V3MnGa2C2 (P3m1)

The starting structure is a calculated one from the Open Quantum Materials Database.

How was it computed?
Structure relaxed by PBEsol in the program VASP. Also run on that structure: r2SCAN (GPAW). Relaxed separately: the machine-learned potential PET-OMat-S.

Computing times, on virtual CPUs of a shared AMD EPYC server
Method | k-points | One run
PBEsol (VASP) | 15×15×3 | not given
r2SCAN (GPAW) | 15×15×3 | 8.7 min on 8 CPUs
v2-sregTM (VASP) | 15×15×3 | not given
PET-OMat-S | n/a | under 1 s on 1 CPU
PBEsol+DMFT (w2dynamics) | 16×16×4 | not given
One run is the wall time to compute the 8-atom cell from scratch, at fixed geometry with those k-points, plus any analysis of its bands, orbitals and charges, which differs between methods. DMFT's k-points and times are for primitive cells, which can have fewer atoms, and one run covers its bands and all the iterations of its loop.

The formation energy's elemental references include diamond-cubic C and antiferromagnetic fcc Mn. The density of states is a broadened average over interpolated bands, and can be 20% or more from the value at the Fermi level itself. The spins were started parallel, and another order may lie lower.

Where are the atoms?
The crystal is trigonal (P3m1). Its primitive cell in JSON:
{"lattice_angstrom": [[2.8992, 0.0, 0.0], [-1.4496, 2.5108, 0.0], [0.0, 0.0, 12.5404]], "species": ["C", "C", "V", "V", "V", "Mn", "Ga", "Ga"], "fractional": [[0.6667, 0.3333, 0.4197], [0.6667, 0.3333, 0.9103], [0.0, 0.0, 0.9999], [0.0, 0.0, 0.3323], [0.3333, 0.6667, 0.5067], [0.3333, 0.6667, 0.8354], [0.0, 0.0, 0.674], [0.3333, 0.6667, 0.1656]]}

What does the calculation predict?
Property | Method and value
Formation energy (eV/atom) | PBEsol gives −0.490, PET-OMat-S gives −0.450
Spin moment per atom (μB) | PBEsol gives 0.22, r2SCAN gives 0.34
Volume per atom (Å³) | PBEsol gives 11.41, PET-OMat-S gives 11.79
Bulk modulus (GPa) | PET-OMat-S gives 159
Density of states at E_F (states/eV per atom) | PBEsol gives 0.63, r2SCAN gives 0.47

It has no band gap in PBEsol, and the states at the Fermi level are mainly V d and Mn d. OFR2 in the program VASP has no result, as it failed a test of convergence. Dynamical mean-field theory (PBEsol+DMFT in w2dynamics; U = 6 eV and J = 0.76 eV on Mn d; U = 4.9 eV and J = 0.64 eV on V d) describes the paramagnet at 600 K. Such results depend on U and J. The paramagnet is a metal whose quasiparticles are damped, so its mass enhancement is rough. It has a mass enhancement of 1.8 and unscreened d moments of up to 1.1 μB.

What is known of its stability?
At 0 K, PET-OMat-S finds no imaginary vibration in a supercell of 32 atoms.